Computed properties of Cs2PF6 (Fm-3m)

Cs2PF6 was modelled from Cs2BiF6 (Fm-3m) by replacing Bi by P.

How was it computed?
The geometry is from r2SCAN (VASP, 520 eV cutoff) under symmetry constraints. Values from PBEsol (GPAW) and the machine-learned potential SevenNet-0 follow a separate relaxation.

Computing times, on virtual CPUs of a shared Intel Xeon server
Method | k-points | One run
r2SCAN (VASP) | 6×6×6 | not given
PBEsol (GPAW) | 6×6×6 | 69 s on 2 CPUs
r2SCAN+rVV10 (VASP) | 6×6×6 | not given
mBEEF (VASP) | 6×6×6 | not given
SevenNet-0 | n/a | under 1 s on 1 CPU
One run is the wall time to compute the 9-atom cell from scratch, at fixed geometry with those k-points, plus any analysis of its bands, orbitals and charges, which differs between methods.

A machine-learned potential finds that this structure, once disturbed, distorts and gains at least 123 meV per atom. The formation energy's elemental references include orthorhombic P. The density of states is a broadened average over interpolated bands, and can be 20% or more from the value at the Fermi level itself. A review of the runs doubts the density of states, as the average over energy may be far from the value at the Fermi level itself, and can even change the other way. A review of the runs doubts the band gap and density of states, as a missing or small moment may come from starting with too little spin, or none.

Where are the atoms?
The crystal is cubic (Fm-3m). Its primitive cell in fractional coordinates:
a, b, c = 6.338, 6.338, 6.338 Å; α, β, γ = 60°, 60°, 60°
F 0.8 0.2 0.2
F 0.2 0.8 0.8
F 0.2 0.8 0.2
F 0.8 0.2 0.8
F 0.2 0.2 0.8
F 0.8 0.8 0.2
Cs 0.25 0.25 0.25
Cs 0.75 0.75 0.75
P 0 0 0

What does the calculation predict?
Property | r2SCAN | PBEsol | SevenNet-0
Formation energy (eV/atom) | −2.659 | −2.522 | −2.659
Volume per atom (Å³) | 20.01 | 19.88 | 34.09
Bulk modulus (GPa) | 18 | 17 | n/a
Density of states at E_F (states/eV per atom) | 0.47 | 0.47 | n/a
Shear modulus (GPa) | 7 | 6 | n/a
Debye temperature from elasticity (K) | 162 | 156 | n/a

It has no band gap in r2SCAN, and the states at the Fermi level are mainly F p and P s. The hybrid HSE06 in the program VASP has no result, as it failed a test of convergence.

What is known of its stability?
At 0 K, PBEsol finds no imaginary vibration at the zone centre, though SevenNet-0 finds it unstable, with imaginary vibration at the zone centre (down to 34i cm⁻¹).